Relaxed structures: BeCu

In BeCu, one Be atom in 16 was replaced by Si or Fe. All runs used one cell of 32 atoms, in which the atoms and the lattice relaxed.

BeCu (Pm-3m), relaxed in LDA (VASP):
{"group": "Pm-3m", "cell": {"a": 2.638}, "sites": [["Be", "1b", 0.5, 0.5, 0.5], ["Cu", "1a", 0, 0, 0]]}

BeCu (Pm-3m), relaxed in r2SCAN+rVV10 (our DFT code):
{"group": "Pm-3m", "cell": {"a": 2.668}, "sites": [["Be", "1b", 0.5, 0.5, 0.5], ["Cu", "1a", 0, 0, 0]]}

BeCu (Pm-3m), relaxed in HSE06 (our DFT code):
{"group": "Pm-3m", "cell": {"a": 2.691}, "sites": [["Be", "1b", 0.5, 0.5, 0.5], ["Cu", "1a", 0, 0, 0]]}

Si substituting for Be in BeCu (Pm-3m), 1 in 16, relaxed in r2SCAN (our DFT code):
{"group": "Fm-3m", "cell": {"a": 10.751}, "sites": [["Be", "4b", 0, 0, 0.5], ["Be", "8c", 0.25, 0.25, 0.25], ["Be", "24d", 0, 0.25, 0.25], ["Be", "24e", 0, 0, 0.2515], ["Cu", "32f", 0.1249, 0.1249, 0.3751], ["Cu", "32f", 0.1274, 0.1274, 0.1274], ["Si", "4a", 0, 0, 0]]}

Si substituting for Be in BeCu (Pm-3m), 1 in 16, relaxed in PBEsol (our DFT code):
{"group": "Fm-3m", "cell": {"a": 10.715}, "sites": [["Be", "4b", 0, 0, 0.5], ["Be", "8c", 0.25, 0.25, 0.25], ["Be", "24d", 0, 0.25, 0.25], ["Be", "24e", 0, 0, 0.2517], ["Cu", "32f", 0.1249, 0.1249, 0.3751], ["Cu", "32f", 0.1276, 0.1276, 0.1276], ["Si", "4a", 0, 0, 0]]}

Si substituting for Be in BeCu (Pm-3m), 1 in 16, relaxed in LDA (VASP):
{"group": "Fm-3m", "cell": {"a": 10.613}, "sites": [["Be", "4b", 0, 0, 0.5], ["Be", "8c", 0.25, 0.25, 0.25], ["Be", "24d", 0, 0.25, 0.25], ["Be", "24e", 0, 0, 0.2517], ["Cu", "32f", 0.1249, 0.1249, 0.3751], ["Cu", "32f", 0.1278, 0.1278, 0.1278], ["Si", "4a", 0, 0, 0]]}

Si substituting for Be in BeCu (Pm-3m), 1 in 16, relaxed in r2SCAN+rVV10 (our DFT code):
{"group": "Fm-3m", "cell": {"a": 10.725}, "sites": [["Be", "4b", 0, 0, 0.5], ["Be", "8c", 0.25, 0.25, 0.25], ["Be", "24d", 0, 0.25, 0.25], ["Be", "24e", 0, 0, 0.2514], ["Cu", "32f", 0.1249, 0.1249, 0.3751], ["Cu", "32f", 0.1275, 0.1275, 0.1275], ["Si", "4a", 0, 0, 0]]}

Si substituting for Be in BeCu (Pm-3m), 1 in 16, relaxed in HSE06 (our DFT code):
{"group": "Fm-3m", "cell": {"a": 10.818}, "sites": [["Be", "4b", 0, 0, 0.5], ["Be", "8c", 0.25, 0.25, 0.25], ["Be", "24d", 0, 0.25, 0.25], ["Be", "24e", 0, 0, 0.2513], ["Cu", "32f", 0.1249, 0.1249, 0.3751], ["Cu", "32f", 0.1275, 0.1275, 0.1275], ["Si", "4a", 0, 0, 0]]}

Fe substituting for Be in BeCu (Pm-3m), 1 in 16, spin-polarized, relaxed in r2SCAN (our DFT code):
{"group": "Fm-3m", "cell": {"a": 10.765}, "sites": [["Be", "4b", 0, 0, 0.5], ["Be", "8c", 0.25, 0.25, 0.25], ["Be", "24d", 0, 0.25, 0.25], ["Be", "24e", 0, 0, 0.2491], ["Cu", "32f", 0.1246, 0.1246, 0.3754], ["Cu", "32f", 0.1288, 0.1288, 0.1288], ["Fe", "4a", 0, 0, 0]]}

Fe substituting for Be in BeCu (Pm-3m), 1 in 16, spin-polarized, relaxed in PBEsol (our DFT code):
{"group": "Fm-3m", "cell": {"a": 10.708}, "sites": [["Be", "4b", 0, 0, 0.5], ["Be", "8c", 0.25, 0.25, 0.25], ["Be", "24d", 0, 0.25, 0.25], ["Be", "24e", 0, 0, 0.2454], ["Cu", "32f", 0.1239, 0.1239, 0.3761], ["Cu", "32f", 0.1288, 0.1288, 0.1288], ["Fe", "4a", 0, 0, 0]]}

Fe substituting for Be in BeCu (Pm-3m), 1 in 16, spin-polarized, relaxed in LDA (VASP) (doubtful):
{"group": "Fm-3m", "cell": {"a": 10.594}, "sites": [["Be", "4b", 0, 0, 0.5], ["Be", "8c", 0.25, 0.25, 0.25], ["Be", "24d", 0, 0.25, 0.25], ["Be", "24e", 0, 0, 0.2429], ["Cu", "32f", 0.1235, 0.1235, 0.3765], ["Cu", "32f", 0.1289, 0.1289, 0.1289], ["Fe", "4a", 0, 0, 0]]}

Fe substituting for Be in BeCu (Pm-3m), 1 in 16, spin-polarized, relaxed in r2SCAN+rVV10 (our DFT code):
{"group": "Fm-3m", "cell": {"a": 10.739}, "sites": [["Be", "4b", 0, 0, 0.5], ["Be", "8c", 0.25, 0.25, 0.25], ["Be", "24d", 0, 0.25, 0.25], ["Be", "24e", 0, 0, 0.2491], ["Cu", "32f", 0.1246, 0.1246, 0.3754], ["Cu", "32f", 0.1287, 0.1287, 0.1287], ["Fe", "4a", 0, 0, 0]]}

Fe substituting for Be in BeCu (Pm-3m), 1 in 16, spin-polarized, relaxed in HSE06 (our DFT code):
{"group": "Fm-3m", "cell": {"a": 10.846}, "sites": [["Be", "4b", 0, 0, 0.5], ["Be", "8c", 0.25, 0.25, 0.25], ["Be", "24d", 0, 0.25, 0.25], ["Be", "24e", 0, 0, 0.25], ["Cu", "32f", 0.1247, 0.1247, 0.3753], ["Cu", "32f", 0.1292, 0.1292, 0.1292], ["Fe", "4a", 0, 0, 0]]}
